Relaxed structures: Ba3V2O8

In Ba3V2O8, a fraction x of the Ba atoms was replaced by Sr. Every composition used one cell of 13 atoms with 3 of these sites, and the atoms and the lattice relaxed.

Ba2SrV2O8 (R-3m), relaxed in PBEsol (GPAW):
{"group": "R-3m", "cell": {"a": 5.703, "c": 20.987}, "sites": [["Ba", "6c", 0, 0, 0.2034], ["O", "6c", 0, 0, 0.3237], ["O", "18h", 0.0046, 0.5023, 0.2356], ["Sr", "3a", 0, 0, 0], ["V", "6c", 0, 0, 0.4039]]}

BaSr2V2O8 (R3m), unstable to distortion according to a learned potential, relaxed in PBEsol (GPAW):
{"group": "R3m", "cell": {"a": 5.649, "c": 20.537}, "sites": [["Ba", "3a", 0, 0, 0.7975], ["O", "3a", 0, 0, 0.3218], ["O", "3a", 0, 0, 0.6761], ["O", "9b", 0.0013, 0.5007, 0.2342], ["O", "9b", 0.1683, 0.3365, 0.1], ["Sr", "3a", 0, 0, 0.2036], ["Sr", "3a", 0, 0, 0.9995], ["V", "3a", 0, 0, 0.4045], ["V", "3a", 0, 0, 0.5944]]}

BaSr2V2O8 (R3m), unstable to distortion according to a learned potential, relaxed in r2SCAN (VASP):
{"group": "R3m", "cell": {"a": 5.691, "c": 20.626}, "sites": [["Ba", "3a", 0, 0, 0.7976], ["O", "3a", 0, 0, 0.3219], ["O", "3a", 0, 0, 0.6763], ["O", "9b", 0.0035, 0.5017, 0.2343], ["O", "9b", 0.1692, 0.3384, 0.0998], ["Sr", "3a", 0, 0, 0.2032], ["Sr", "3a", 0, 0, 0.9997], ["V", "3a", 0, 0, 0.4045], ["V", "3a", 0, 0, 0.5945]]}
